Relaxed structures: CuMoFe2Pt4

Biaxial strain was applied to CuMoFe2Pt4 in the (001) plane. Positive strain is tensile. Indices refer to the conventional cell of the ordered crystal (P4/mmm). The atoms and the rest of the lattice relaxed, so that the only stress is the imposed one.

CuMoFe2Pt4 (P4/mmm), spin-polarized, relaxed in PBEsol (our DFT code):
{"group": "P4/mmm", "cell": {"a": 2.718, "c": 14.902}, "sites": [["Cu", "1b", 0, 0, 0.5], ["Fe", "2g", 0, 0, 0.2592], ["Mo", "1a", 0, 0, 0], ["Pt", "2h", 0.5, 0.5, 0.1327], ["Pt", "2h", 0.5, 0.5, 0.3778]]}

CuMoFe2Pt4 (P4/mmm), spin-polarized, relaxed in r2SCAN (VASP):
{"group": "P4/mmm", "cell": {"a": 2.741, "c": 15.052}, "sites": [["Cu", "1b", 0, 0, 0.5], ["Fe", "2g", 0, 0, 0.2592], ["Mo", "1a", 0, 0, 0], ["Pt", "2h", 0.5, 0.5, 0.1321], ["Pt", "2h", 0.5, 0.5, 0.3788]]}

CuMoFe2Pt4 (P4/mmm), spin-polarized, relaxed in HSE06 (our DFT code):
{"group": "P4/mmm", "cell": {"a": 2.734, "c": 15.248}, "sites": [["Cu", "1b", 0, 0, 0.5], ["Fe", "2g", 0, 0, 0.2575], ["Mo", "1a", 0, 0, 0], ["Pt", "2h", 0.5, 0.5, 0.1282], ["Pt", "2h", 0.5, 0.5, 0.3784]]}

CuMoFe2Pt4 (P4/mmm), -0.75% biaxial strain in the (001) plane, spin-polarized, relaxed in PBEsol (our DFT code):
{"group": "P4/mmm", "cell": {"a": 2.696, "c": 15.016}, "sites": [["Cu", "1b", 0, 0, 0.5], ["Fe", "2g", 0, 0, 0.2588], ["Mo", "1a", 0, 0, 0], ["Pt", "2h", 0.5, 0.5, 0.1328], ["Pt", "2h", 0.5, 0.5, 0.3774]]}

CuMoFe2Pt4 (P4/mmm), -0.75% biaxial strain in the (001) plane, spin-polarized, relaxed in r2SCAN (VASP):
{"group": "P4/mmm", "cell": {"a": 2.72, "c": 15.173}, "sites": [["Cu", "1b", 0, 0, 0.5], ["Fe", "2g", 0, 0, 0.2588], ["Mo", "1a", 0, 0, 0], ["Pt", "2h", 0.5, 0.5, 0.1321], ["Pt", "2h", 0.5, 0.5, 0.3785]]}

CuMoFe2Pt4 (P4/mmm), -0.75% biaxial strain in the (001) plane, spin-polarized, relaxed in HSE06 (our DFT code):
{"group": "P4/mmm", "cell": {"a": 2.714, "c": 15.359}, "sites": [["Cu", "1b", 0, 0, 0.5], ["Fe", "2g", 0, 0, 0.2572], ["Mo", "1a", 0, 0, 0], ["Pt", "2h", 0.5, 0.5, 0.1282], ["Pt", "2h", 0.5, 0.5, 0.3782]]}

CuMoFe2Pt4 (P4/mmm), +0.75% biaxial strain in the (001) plane, spin-polarized, relaxed in PBEsol (our DFT code):
{"group": "P4/mmm", "cell": {"a": 2.737, "c": 14.775}, "sites": [["Cu", "1b", 0, 0, 0.5], ["Fe", "2g", 0, 0, 0.2596], ["Mo", "1a", 0, 0, 0], ["Pt", "2h", 0.5, 0.5, 0.1329], ["Pt", "2h", 0.5, 0.5, 0.378]]}

CuMoFe2Pt4 (P4/mmm), +0.75% biaxial strain in the (001) plane, spin-polarized, relaxed in r2SCAN (VASP):
{"group": "P4/mmm", "cell": {"a": 2.761, "c": 14.925}, "sites": [["Cu", "1b", 0, 0, 0.5], ["Fe", "2g", 0, 0, 0.2596], ["Mo", "1a", 0, 0, 0], ["Pt", "2h", 0.5, 0.5, 0.1321], ["Pt", "2h", 0.5, 0.5, 0.379]]}

CuMoFe2Pt4 (P4/mmm), +0.75% biaxial strain in the (001) plane, spin-polarized, relaxed in HSE06 (our DFT code):
{"group": "P4/mmm", "cell": {"a": 2.755, "c": 15.146}, "sites": [["Cu", "1b", 0, 0, 0.5], ["Fe", "2g", 0, 0, 0.2579], ["Mo", "1a", 0, 0, 0], ["Pt", "2h", 0.5, 0.5, 0.1281], ["Pt", "2h", 0.5, 0.5, 0.3788]]}

CuMoFe2Pt4 (P4/mmm), +1.5% biaxial strain in the (001) plane, spin-polarized, relaxed in PBEsol (our DFT code):
{"group": "P4/mmm", "cell": {"a": 2.757, "c": 14.648}, "sites": [["Cu", "1b", 0, 0, 0.5], ["Fe", "2g", 0, 0, 0.26], ["Mo", "1a", 0, 0, 0], ["Pt", "2h", 0.5, 0.5, 0.1329], ["Pt", "2h", 0.5, 0.5, 0.3783]]}

CuMoFe2Pt4 (P4/mmm), +1.5% biaxial strain in the (001) plane, spin-polarized, relaxed in r2SCAN (VASP):
{"group": "P4/mmm", "cell": {"a": 2.782, "c": 14.797}, "sites": [["Cu", "1b", 0, 0, 0.5], ["Fe", "2g", 0, 0, 0.2601], ["Mo", "1a", 0, 0, 0], ["Pt", "2h", 0.5, 0.5, 0.1322], ["Pt", "2h", 0.5, 0.5, 0.3793]]}

CuMoFe2Pt4 (P4/mmm), +1.5% biaxial strain in the (001) plane, spin-polarized, relaxed in HSE06 (our DFT code):
{"group": "P4/mmm", "cell": {"a": 2.775, "c": 15.025}, "sites": [["Cu", "1b", 0, 0, 0.5], ["Fe", "2g", 0, 0, 0.2584], ["Mo", "1a", 0, 0, 0], ["Pt", "2h", 0.5, 0.5, 0.1281], ["Pt", "2h", 0.5, 0.5, 0.3793]]}

CuMoFe2Pt4 (P4/mmm), +1.5% biaxial strain in the (001) plane, other dimensions held, spin-polarized, relaxed in PBEsol (our DFT code):
{"group": "P4/mmm", "cell": {"a": 2.757, "c": 14.895}, "sites": [["Cu", "1b", 0, 0, 0.5], ["Fe", "2g", 0, 0, 0.2593], ["Mo", "1a", 0, 0, 0], ["Pt", "2h", 0.5, 0.5, 0.1321], ["Pt", "2h", 0.5, 0.5, 0.3776]]}

CuMoFe2Pt4 (P4/mmm), +1.5% biaxial strain in the (001) plane, other dimensions held, spin-polarized, relaxed in r2SCAN (VASP):
{"group": "P4/mmm", "cell": {"a": 2.782, "c": 15.052}, "sites": [["Cu", "1b", 0, 0, 0.5], ["Fe", "2g", 0, 0, 0.2594], ["Mo", "1a", 0, 0, 0], ["Pt", "2h", 0.5, 0.5, 0.1313], ["Pt", "2h", 0.5, 0.5, 0.3786]]}

CuMoFe2Pt4 (P4/mmm), +1.5% biaxial strain in the (001) plane, other dimensions held, spin-polarized, relaxed in HSE06 (our DFT code):
{"group": "P4/mmm", "cell": {"a": 2.775, "c": 15.256}, "sites": [["Cu", "1b", 0, 0, 0.5], ["Fe", "2g", 0, 0, 0.2575], ["Mo", "1a", 0, 0, 0], ["Pt", "2h", 0.5, 0.5, 0.1271], ["Pt", "2h", 0.5, 0.5, 0.3784]]}
